Computed properties of Pb3SnSe2Te2 (Pmmm)

The starting structure is that of PbSe (Fm-3m), with 1/2 of the Se replaced by Te and 1/4 of the Pb replaced by Sn in one ordered arrangement.

How was it computed?
Structure relaxed by r2SCAN in the program VASP. Relaxed separately: PBEsol (VASP) and the machine-learned potential PET-MAD-S 1.6.

Computing times, on virtual CPUs of a shared server
Method | k-points | One run
r2SCAN (VASP) | 9×6×4 | not given
r2SCAN (GPAW) | 9×6×4 | 6.6 min on 8 CPUs
PBEsol (VASP) | 9×6×4 | not given
rSCAN (VASP) | 9×6×4 | not given
PET-MAD-S 1.6 | n/a | under 1 s on 1 CPU
One run is the wall time to compute the 8-atom cell from scratch, at fixed geometry with those k-points, plus any analysis of its bands, orbitals and charges, which differs between methods.

A machine-learned potential finds that this structure, once disturbed, distorts and gains at least 9 meV per atom.

Where are the atoms?
The crystal is orthorhombic (Pmmm). Its primitive cell in JSON:
{"lattice_angstrom": [[4.4831, 0.0, 0.0], [0.0, 6.3254, 0.0], [0.0, 0.0, 8.9685]], "species": ["Se", "Se", "Sn", "Te", "Te", "Pb", "Pb", "Pb"], "fractional": [[0.5, 0.0, 0.244], [0.5, 0.0, 0.756], [0.0, 0.0, 0.0], [0.0, 0.5, 0.0], [0.0, 0.5, 0.5], [0.5, 0.5, 0.249], [0.0, 0.0, 0.5], [0.5, 0.5, 0.751]]}

Sn has 4 Se at 3.13 and 2 Te at 3.16 Å.

What is known of its stability?
At 0 K, PET-MAD-S 1.6 finds it unstable, with imaginary vibration at the zone centre (down to 72i cm⁻¹).

What does the calculation predict?
Property | r2SCAN | PBEsol | PET-MAD-S 1.6
Formation energy (eV/atom) | −0.487 | −0.393 | −0.499
Volume per atom (Å³) | 31.79 | 30.55 | 31.99

It has no band gap in r2SCAN.